Relaxed structures: ScNb2Si2

Films of ScNb2Si2 with (100) faces were cut to different thicknesses. Each has the bulk's composition, and bare surfaces. Indices refer to the conventional cell of the ordered crystal (P4/mbm). The in-plane lattice was held at the bulk's, and all atoms relaxed.

ScNb2Si2 (P4/mbm), relaxed in PBEsol:
{"group": "P4/mbm", "cell": {"a": 6.858, "c": 3.428}, "sites": [["Nb", "4h", 0.1693, 0.6693, 0.5], ["Sc", "2a", 0, 0, 0], ["Si", "4g", 0.1252, 0.3748, 0]]}

ScNb2Si2 (P4/mbm), relaxed in r2SCAN+D3(BJ)-ATM:
{"group": "P4/mbm", "cell": {"a": 6.874, "c": 3.442}, "sites": [["Nb", "4h", 0.1693, 0.6693, 0.5], ["Sc", "2a", 0, 0, 0], ["Si", "4g", 0.1245, 0.3755, 0]]}

The (100) surface of ScNb2Si2 (P4/mbm), 6.9 Å film, relaxed in r2SCAN:
10
Lattice="6.8978 0 0 0 3.4547 0 0 0 18.7513" pbc="T T F"
Nb 4.531 1.727 6.685
Si 2.644 0 6.821
Sc 6.861 0 7.526
Si 4.317 0 8.589
Nb 2.342 1.727 8.896
Nb 5.791 1.727 9.856
Si 0.868 0 10.162
Sc 3.412 0 11.225
Si 6.092 0 11.931
Nb 1.082 1.727 12.066

The (100) surface of ScNb2Si2 (P4/mbm), 6.9 Å film, relaxed in PBEsol:
10
Lattice="6.8579 0 0 0 3.4274 0 0 0 18.7513" pbc="T T F"
Nb 4.518 1.714 6.708
Si 2.62 0 6.815
Sc 6.818 0 7.546
Si 4.293 0 8.601
Nb 2.325 1.714 8.887
Nb 5.754 1.714 9.864
Si 0.864 0 10.151
Sc 3.389 0 11.206
Si 6.049 0 11.936
Nb 1.089 1.714 12.043

The (100) surface of ScNb2Si2 (P4/mbm), 6.9 Å film, relaxed in r2SCAN+D3(BJ)-ATM:
10
Lattice="6.8745 0 0 0 3.4421 0 0 0 18.7513" pbc="T T F"
Nb 4.52 1.721 6.687
Si 2.632 0 6.822
Sc 6.838 0 7.532
Si 4.302 0 8.59
Nb 2.332 1.721 8.895
Nb 5.769 1.721 9.856
Si 0.864 0 10.161
Sc 3.401 0 11.22
Si 6.069 0 11.929
Nb 1.083 1.721 12.065

The (100) surface of ScNb2Si2 (P4/mbm), 10.3 Å film, relaxed in r2SCAN:
15
Lattice="6.8978 0 0 0 3.4547 0 0 0 22.1809" pbc="T T F"
Nb 4.532 1.727 6.649
Si 2.635 0 6.788
Sc 6.858 0 7.542
Si 4.317 0 8.537
Nb 2.31 1.727 8.851
Nb 5.746 1.727 9.918
Si 0.849 0 10.21
Sc 3.449 0 11.09
Si 6.048 0 11.971
Nb 1.151 1.727 12.263
Nb 4.588 1.727 13.33
Si 2.581 0 13.643
Sc 0.04 0 14.639
Si 4.263 0 15.393
Nb 2.365 1.727 15.532

The (100) surface of ScNb2Si2 (P4/mbm), 10.3 Å film, relaxed in PBEsol:
15
Lattice="6.8579 0 0 0 3.4274 0 0 0 22.1809" pbc="T T F"
Nb 4.525 1.714 6.681
Si 2.616 0 6.795
Sc 6.822 0 7.569
Si 4.296 0 8.558
Nb 2.298 1.714 8.861
Nb 5.712 1.714 9.927
Si 0.849 0 10.21
Sc 3.429 0 11.09
Si 6.008 0 11.971
Nb 1.145 1.714 12.254
Nb 4.56 1.714 13.32
Si 2.562 0 13.623
Sc 0.036 0 14.612
Si 4.242 0 15.386
Nb 2.332 1.714 15.5

The (100) surface of ScNb2Si2 (P4/mbm), 10.3 Å film, relaxed in r2SCAN+D3(BJ)-ATM:
15
Lattice="6.8745 0 0 0 3.4421 0 0 0 22.1809" pbc="T T F"
Nb 4.524 1.721 6.656
Si 2.624 0 6.795
Sc 6.837 0 7.552
Si 4.301 0 8.545
Nb 2.3 1.721 8.857
Nb 5.725 1.721 9.922
Si 0.846 0 10.213
Sc 3.437 0 11.09
Si 6.028 0 11.968
Nb 1.149 1.721 12.259
Nb 4.575 1.721 13.324
Si 2.573 0 13.636
Sc 0.038 0 14.629
Si 4.25 0 15.386
Nb 2.351 1.721 15.524

The (100) surface of ScNb2Si2 (P4/mbm), 13.7 Å film, relaxed in r2SCAN:
20
Lattice="6.8978 0 0 0 3.4547 0 0 0 25.6106" pbc="T T F"
Nb 4.534 1.727 6.642
Si 2.637 0 6.777
Sc 6.86 0 7.532
Si 4.317 0 8.533
Nb 2.317 1.727 8.845
Nb 5.752 1.727 9.903
Si 0.858 0 10.195
Sc 3.446 0 11.097
Si 6.045 0 11.932
Nb 1.172 1.727 12.238
Nb 4.621 1.727 13.372
Si 2.596 0 13.679
Sc 6.894 0 14.513
Si 4.307 0 15.416
Nb 2.303 1.727 15.708
Nb 5.766 1.727 16.765
Si 0.869 0 17.078
Sc 3.412 0 18.079
Si 6.086 0 18.833
Nb 1.085 1.727 18.968

The (100) surface of ScNb2Si2 (P4/mbm), 13.7 Å film, relaxed in PBEsol:
20
Lattice="6.8579 0 0 0 3.4274 0 0 0 25.6106" pbc="T T F"
Nb 4.524 1.714 6.685
Si 2.615 0 6.794
Sc 6.822 0 7.568
Si 4.294 0 8.563
Nb 2.302 1.714 8.867
Nb 5.716 1.714 9.921
Si 0.855 0 10.205
Sc 3.423 0 11.106
Si 6.003 0 11.941
Nb 1.164 1.714 12.242
Nb 4.593 1.714 13.369
Si 2.574 0 13.669
Sc 6.852 0 14.505
Si 4.284 0 15.406
Nb 2.287 1.714 15.69
Nb 5.731 1.714 16.744
Si 0.865 0 17.048
Sc 3.393 0 18.042
Si 6.044 0 18.816
Nb 1.095 1.714 18.925

The (100) surface of ScNb2Si2 (P4/mbm), 13.7 Å film, relaxed in r2SCAN+D3(BJ)-ATM:
20
Lattice="6.8745 0 0 0 3.4421 0 0 0 25.6106" pbc="T T F"
Nb 4.525 1.721 6.655
Si 2.626 0 6.79
Sc 6.839 0 7.548
Si 4.302 0 8.545
Nb 2.307 1.721 8.858
Nb 5.73 1.721 9.912
Si 0.854 0 10.204
Sc 3.434 0 11.102
Si 6.024 0 11.935
Nb 1.169 1.721 12.242
Nb 4.606 1.721 13.369
Si 2.587 0 13.675
Sc 6.871 0 14.508
Si 4.292 0 15.406
Nb 2.293 1.721 15.698
Nb 5.744 1.721 16.753
Si 0.864 0 17.065
Sc 3.402 0 18.062
Si 6.063 0 18.82
Nb 1.087 1.721 18.955

The (100) surface of ScNb2Si2 (P4/mbm), 17.1 Å film, relaxed in r2SCAN:
25
Lattice="6.8978 0 0 0 3.4547 0 0 0 29.0402" pbc="T T F"
Nb 4.53 1.727 6.633
Si 2.632 0 6.768
Sc 6.855 0 7.522
Si 4.313 0 8.523
Nb 2.312 1.727 8.836
Nb 5.746 1.727 9.893
Si 0.852 0 10.185
Sc 3.44 0 11.087
Si 6.042 0 11.925
Nb 1.164 1.727 12.232
Nb 4.616 1.727 13.356
Si 2.587 0 13.664
Sc 0 0 14.52
Si 4.311 0 15.376
Nb 2.282 1.727 15.684
Nb 5.734 1.727 16.808
Si 0.856 0 17.115
Sc 3.458 0 17.953
Si 6.046 0 18.855
Nb 1.152 1.727 19.147
Nb 4.586 1.727 20.205
Si 2.585 0 20.517
Sc 0.042 0 21.519
Si 4.266 0 22.273
Nb 2.368 1.727 22.407

The (100) surface of ScNb2Si2 (P4/mbm), 17.1 Å film, relaxed in PBEsol:
25
Lattice="6.8579 0 0 0 3.4274 0 0 0 29.0402" pbc="T T F"
Nb 4.522 1.714 6.686
Si 2.612 0 6.795
Sc 6.818 0 7.569
Si 4.291 0 8.563
Nb 2.299 1.714 8.868
Nb 5.711 1.714 9.922
Si 0.851 0 10.205
Sc 3.419 0 11.105
Si 6.001 0 11.944
Nb 1.158 1.714 12.247
Nb 4.59 1.714 13.363
Si 2.568 0 13.664
Sc 0 0 14.52
Si 4.29 0 15.376
Nb 2.268 1.714 15.677
Nb 5.7 1.714 16.793
Si 0.856 0 17.096
Sc 3.438 0 17.935
Si 6.007 0 18.835
Nb 1.147 1.714 19.118
Nb 4.558 1.714 20.172
Si 2.567 0 20.477
Sc 0.039 0 21.471
Si 4.246 0 22.245
Nb 2.336 1.714 22.354

The (100) surface of ScNb2Si2 (P4/mbm), 17.1 Å film, relaxed in r2SCAN+D3(BJ)-ATM:
25
Lattice="6.8745 0 0 0 3.4421 0 0 0 29.0402" pbc="T T F"
Nb 4.521 1.721 6.651
Si 2.622 0 6.787
Sc 6.835 0 7.544
Si 4.297 0 8.542
Nb 2.302 1.721 8.854
Nb 5.725 1.721 9.908
Si 0.849 0 10.2
Sc 3.429 0 11.098
Si 6.021 0 11.934
Nb 1.161 1.721 12.241
Nb 4.602 1.721 13.359
Si 2.578 0 13.667
Sc 0 0 14.52
Si 4.296 0 15.373
Nb 2.273 1.721 15.681
Nb 5.713 1.721 16.799
Si 0.853 0 17.106
Sc 3.446 0 17.942
Si 6.025 0 18.84
Nb 1.15 1.721 19.132
Nb 4.572 1.721 20.186
Si 2.577 0 20.499
Sc 0.04 0 21.496
Si 4.253 0 22.254
Nb 2.354 1.721 22.389
